Crystal record: PdCuGa2 (P4/mmm)

PdCuGa2 was modelled from PdCuZn2 (P4/mmm) by replacing Zn by Ga.

r2SCAN: meta-GGA DFT (our DFT code), gave the structure
HSE06: hybrid DFT (our DFT code), relaxed for itself
PBEsol: plane-wave DFT (our DFT code), relaxed for itself
RPA@r2SCAN: random-phase approximation (VASP), at the r2SCAN geometry

Computing times, on virtual CPUs of a shared AMD EPYC server
Method | k-points | One run
r2SCAN (our DFT code) | 10×10×11 | 32 s on 1 CPU
r2SCAN (GPAW) | 10×10×11 | not given
PBEsol (our DFT code) | 10×10×11 | 20 s on 1 CPU
r2SCAN (GPAW, second run) | 10×10×11 | not given
rMS-RPBEl (VASP) | 10×10×11 | not given
HSE06 (our DFT code) | 8×8×9 | 28 s on 4 CPUs
RPA@r2SCAN (VASP) | n/a | not given
One run is the wall time to compute the 4-atom cell from scratch, at fixed geometry with those k-points, plus any analysis of its bands, orbitals and charges, which differs between methods. The RPA's time for a cell covers about twenty starts of its program, on the primitive cell and several k-meshes, which count as one run.

The RPA's numerical error is about 5 meV per atom in a crystal with a clear gap and 15 in one without, or at times three times that, so it doesn't resolve smaller differences. The Fermi velocity is from interpolated bands, which at times puts it 10 to 20% too low. HSE06 tends to make a metal's bands too wide and its moments too large, so a GGA is often nearer to measurement. The density of states is a broadened average over interpolated bands, and can be 20% or more from the value at the Fermi level itself.

The crystal is tetragonal (P4/mmm). Its primitive cell in extended XYZ format, in Å:
4
Lattice="4.0779 0 0 0 4.0779 0 0 0 3.3587" pbc="T T T"
Cu 2.039 2.039 0
Ga 0 2.039 1.679
Ga 2.039 0 1.679
Pd 0 0 0

Property | r2SCAN | HSE06 | PBEsol | RPA@r2SCAN
Formation energy (eV/atom) | −0.281 | −0.406 | −0.320 | −0.346
Volume per atom (Å³) | 13.96 | 14.19 | 13.81 | n/a
Bulk modulus (GPa) | n/a | 124 | 139 | n/a
Density of states at E_F (states/eV per atom) | 0.21 | 0.17 | 0.22 | n/a
Shear modulus (GPa) | n/a | 21 | 22 | n/a
Debye temperature from elasticity (K) | n/a | 214 | 215 | n/a
Highest phonon at Γ (cm⁻¹) | 200 | 195 | 204 | n/a
Mean Fermi velocity (10⁵ m/s) | 11.8 | 13.5 | 11.0 | n/a

It has no band gap in r2SCAN. It has none in HSE06 either. Local-orbital rev-vdW-DF2 in the program CP2K has no result, as its relaxation didn't settle in 14 steps.

At 0 K, r2SCAN finds no imaginary vibration at the zone centre, though the machine-learned potential PET-OMAD-S finds it unstable, with imaginary vibration in a supercell of 64 atoms (down to 66i cm⁻¹).